Trigonal In4SeS3 from first principles

In4SeS3 was built from Ga4SeS3 (P3m1; itself made from GaS by substitution) by replacing Ga by In.

Structure relaxed by PBE+D3(BJ) in the program VASP. Relaxed separately: the machine-learned potential PET-OMAD-S+D3(BJ).

Computing times, on virtual CPUs of a shared server
Method | k-points | One run
PBE+D3(BJ) (VASP) | 8×8×2 | 3.6 min on 1 CPU
PET-OMAD-S+D3(BJ) | n/a | under 1 s on 1 CPU
One run is the wall time to compute the 8-atom cell from scratch, at fixed geometry with those k-points, plus any analysis of its bands, orbitals and charges, which differs between methods.

The formation energy's elemental references include the S8 molecule.

The crystal is trigonal (P3m1). Its primitive cell in extended XYZ format, in Å:
8
Lattice="3.3923 -1.9585 0 -3.3923 -1.9585 0 0 0 -16.3289" pbc="T T T"
S 1.131 -1.959 -14.768
S 0 0 -6.729
S 1.131 -1.959 -9.646
In 1.131 -1.959 -5.567
In 0 0 -13.603
In 0 0 -10.804
In 1.131 -1.959 -2.774
Se 0 0 -1.425

At 0 K, PET-OMAD-S+D3(BJ) finds no imaginary vibration in a supercell of 32 atoms.

Band gap (eV): PBE+D3(BJ) gives 0.67
Formation energy (eV/atom): PBE+D3(BJ) gives −0.554, PET-OMAD-S+D3(BJ) gives −0.544
Volume per atom (Å³): PBE+D3(BJ) gives 27.12, PET-OMAD-S+D3(BJ) gives 25.38
Bulk modulus (GPa): PET-OMAD-S+D3(BJ) gives 38
Harmonic-mean electron mass (m_e): PBE+D3(BJ) gives 0.122
Harmonic-mean hole mass (m_e): PBE+D3(BJ) gives 0.23

In PBE+D3(BJ) the gap is direct.